Monoclinic Ni4In3Si3 from first principles

This crystal was modelled from Ni4Cd3Si3 (Pm; itself made from Ni2Ga3 by substitution) by replacing Cd by In.

Method
We optimised the atoms and lattice with plane-wave PBEsol in VASP, keeping the symmetry. For comparison we relaxed it with the machine-learned potential SevenNet-0.

Computing times, on virtual CPUs of a shared server
Method | k-points | One run
PBEsol (VASP) | 6×8×5 | 1.8 min on 4 CPUs
r2SCAN (VASP) | 6×8×5 | 4.2 min on 12 CPUs
SevenNet-0 | n/a | under 1 s on 1 CPU
One run is the wall time to compute the 10-atom cell from scratch, at fixed geometry with those k-points, plus any analysis of its bands, orbitals and charges, which differs between methods.

The density of states is a broadened average over interpolated bands, and can be 20% or more from the value at the Fermi level itself. The properties listed below are for a state with no moment on Ni.

Structure
data_Ni4In3Si3
_symmetry_space_group_name_H-M 'Pm'
_symmetry_Int_Tables_number 6
_cell_length_a 5.416
_cell_length_b 3.976
_cell_length_c 6.913
_cell_angle_alpha 90
_cell_angle_beta 90.19
_cell_angle_gamma 90
loop_
_atom_site_label
_atom_site_fract_x
_atom_site_fract_y
_atom_site_fract_z
Si1 0.0112 0 0.0025
Si2 0.6891 0 0.6709
Si3 0.9919 0.5 0.4978
Ni1 0.1244 0.5 0.1655
Ni2 0.8656 0 0.3447
Ni3 0.1046 0 0.671
Ni4 0.8494 0.5 0.8196
In1 0.6408 0.5 0.1595
In2 0.3616 0 0.3576
In3 0.3614 0.5 0.8109

Properties
Method | Formation energy (eV/atom) | Volume per atom (Å³) | Bulk modulus (GPa) | Density of states at E_F (states/eV per atom)
PBEsol | −0.255 | 14.89 | n/a | 0.44
SevenNet-0 | −0.283 | 15.88 | 66 | n/a

It has no band gap in PBEsol.

Stability
At 0 K, SevenNet-0 finds it unstable, with imaginary vibration in a supercell of 80 atoms (down to 42i cm⁻¹).